Relaxed structures: Li4Au2SiSn

One point defect at a time was put into Li4Au2SiSn: Sn vacancy; Au vacancy (11-fold site). The perfect cell has 32 atoms. Its lattice was held, and the atoms relaxed.

Li4Au2SiSn (R3m), relaxed in PBEsol (GPAW):
{"group": "R3m", "cell": {"a": 4.412, "c": 21.763}, "sites": [["Au", "3a", 0, 0, 0.1164], ["Au", "3a", 0, 0, 0.6303], ["Li", "3a", 0, 0, 0.2502], ["Li", "3a", 0, 0, 0.3707], ["Li", "3a", 0, 0, 0.7501], ["Li", "3a", 0, 0, 0.8819], ["Si", "3a", 0, 0, 0.0003], ["Sn", "3a", 0, 0, 0.5001]]}

A neutral Sn vacancy in Li4Au2SiSn (R3m), 32-atom cell, relaxed in PBEsol (GPAW):
{"group": "R3m", "cell": {"a": 8.824, "c": 21.763}, "sites": [["Au", "3a", 0, 0, 0.366], ["Au", "3a", 0, 0, 0.886], ["Au", "9b", 0.0065, 0.5032, 0.8834], ["Au", "9b", 0.1672, 0.3344, 0.7005], ["Li", "3a", 0, 0, 0.1201], ["Li", "3a", 0, 0, 0.2472], ["Li", "3a", 0, 0, 0.618], ["Li", "3a", 0, 0, 0.7487], ["Li", "9b", 0.0098, 0.5049, 0.7446], ["Li", "9b", 0.0926, 0.5463, 0.1332], ["Li", "9b", 0.1672, 0.3344, 0.9603], ["Li", "9b", 0.1676, 0.3353, 0.5836], ["Si", "3a", 0, 0, 0.0007], ["Si", "9b", 0.1681, 0.3362, 0.336], ["Sn", "9b", 0.0107, 0.5054, 0.496]]}

A neutral Au vacancy (11-fold site) in Li4Au2SiSn (R3m), 32-atom cell, relaxed in PBEsol (GPAW):
{"group": "R3m", "cell": {"a": 8.824, "c": 21.763}, "sites": [["Au", "3a", 0, 0, 0.8703], ["Au", "9b", 0.0025, 0.5013, 0.3825], ["Au", "9b", 0.1669, 0.3338, 0.2017], ["Li", "3a", 0, 0, 0.1275], ["Li", "3a", 0, 0, 0.2489], ["Li", "3a", 0, 0, 0.6283], ["Li", "3a", 0, 0, 0.7512], ["Li", "9b", 0.0068, 0.5034, 0.6146], ["Li", "9b", 0.0082, 0.5041, 0.2512], ["Li", "9b", 0.1686, 0.3372, 0.4651], ["Li", "9b", 0.1765, 0.3529, 0.0803], ["Si", "3a", 0, 0, 0.5076], ["Si", "9b", 0.1678, 0.3356, 0.8316], ["Sn", "3a", 0, 0, 0.0007], ["Sn", "9b", 0.0155, 0.5077, 0.0002]]}
